Relaxed structures: MoTe2

In MoTe2, one Te atom in 16 was replaced by P or Bi. All runs used one cell of 24 atoms, in which the atoms and the lattice relaxed.

P substituting for Te in MoTe2 (P63/mmc), 1 in 16, relaxed in rev-vdW-DF2 (VASP):
{"group": "P3m1", "cell": {"a": 7.049, "c": 13.818}, "sites": [["Mo", "1a", 0, 0, 0.252], ["Mo", "1c", "2/3", "1/3", 0.7433], ["Mo", "3d", 0.0006, 0.5003, 0.2536], ["Mo", "3d", 0.1605, 0.3211, 0.7434], ["P", "1a", 0, 0, 0.6423], ["Te", "1a", 0, 0, 0.8821], ["Te", "1c", "2/3", "1/3", 0.1217], ["Te", "1c", "2/3", "1/3", 0.3841], ["Te", "3d", 0.002, 0.501, 0.6141], ["Te", "3d", 0.1653, 0.3306, 0.3846], ["Te", "3d", 0.1673, 0.3345, 0.1212], ["Te", "3d", 0.5002, 0.0003, 0.8745]]}

Bi substituting for Te in MoTe2 (P63/mmc), 1 in 16, relaxed in rev-vdW-DF2 (VASP):
{"group": "P3m1", "cell": {"a": 7.078, "c": 13.902}, "sites": [["Bi", "1a", 0, 0, 0.6053], ["Mo", "1a", 0, 0, 0.2517], ["Mo", "1c", "2/3", "1/3", 0.7488], ["Mo", "3d", 0.1663, 0.3326, 0.7502], ["Mo", "3d", 0.5003, 0.0005, 0.2515], ["Te", "1a", 0, 0, 0.8791], ["Te", "1c", "2/3", "1/3", 0.1208], ["Te", "1c", "2/3", "1/3", 0.3822], ["Te", "3d", 0.0003, 0.5001, 0.88], ["Te", "3d", 0.1666, 0.3333, 0.1209], ["Te", "3d", 0.1668, 0.3335, 0.3815], ["Te", "3d", 0.5, 0, 0.6199]]}
